Relaxed structures: InGaAsSb

One point defect at a time was put into InGaAsSb: Ga vacancy (next to 4 As); As vacancy (next to 1 Ga and 3 In). The perfect cell has 32 atoms. Its lattice was held, and the atoms relaxed.

InGaAsSb (P3m1), relaxed in PBE (VASP):
{"group": "P3m1", "cell": {"a": 4.373, "c": 14.45}, "sites": [["As", "1a", 0, 0, 0.0818], ["As", "1c", "2/3", "1/3", 0.3058], ["Ga", "1a", 0, 0, 0.256], ["Ga", "1c", "2/3", "1/3", 0.4796], ["In", "1a", 0, 0, 0.7402], ["In", "1c", "2/3", "1/3", 0.0205], ["Sb", "1a", 0, 0, 0.5432], ["Sb", "1c", "2/3", "1/3", 0.8218]]}

A neutral Ga vacancy (next to 4 As) in InGaAsSb (P3m1), 32-atom cell, spin-polarized, relaxed in PBE (VASP):
{"group": "P3m1", "cell": {"a": 8.746, "c": 14.45}, "sites": [["As", "1b", "1/3", "2/3", 0.8829], ["As", "1c", "2/3", "1/3", 0.6974], ["As", "3d", 0.164, 0.3279, 0.6987], ["As", "3d", 0.3296, 0.1648, 0.9196], ["Ga", "1c", "2/3", "1/3", 0.525], ["Ga", "3d", 0.1626, 0.3252, 0.5291], ["Ga", "3d", 0.3257, 0.1628, 0.7455], ["In", "1b", "1/3", "2/3", 0.2701], ["In", "1c", "2/3", "1/3", 0.973], ["In", "3d", 0.1775, 0.355, 0.9719], ["In", "3d", 0.3321, 0.1661, 0.26], ["Sb", "1b", "1/3", "2/3", 0.4666], ["Sb", "1c", "2/3", "1/3", 0.1743], ["Sb", "3d", 0.1697, 0.3394, 0.1749], ["Sb", "3d", 0.3346, 0.1673, 0.457]]}

A neutral As vacancy (next to 1 Ga and 3 In) in InGaAsSb (P3m1), 32-atom cell, spin-polarized, relaxed in PBE (VASP):
{"group": "P3m1", "cell": {"a": 8.746, "c": 14.45}, "sites": [["As", "1b", "1/3", "2/3", 0.695], ["As", "3d", 0.338, 0.169, 0.6996], ["As", "3d", 0.5048, 0.0095, 0.9267], ["Ga", "1a", 0, 0, 0.7181], ["Ga", "1b", "1/3", "2/3", 0.5218], ["Ga", "3d", 0.0089, 0.5045, 0.755], ["Ga", "3d", 0.334, 0.167, 0.5242], ["In", "1a", 0, 0, 0.2632], ["In", "1b", "1/3", "2/3", 0.9704], ["In", "3d", 0.2742, 0.1371, 0.9653], ["In", "3d", 0.5011, 0.0021, 0.2596], ["Sb", "1a", 0, 0, 0.4601], ["Sb", "1b", "1/3", "2/3", 0.175], ["Sb", "3d", 0.3301, 0.165, 0.1722], ["Sb", "3d", 0.5002, 0.0004, 0.4581]]}
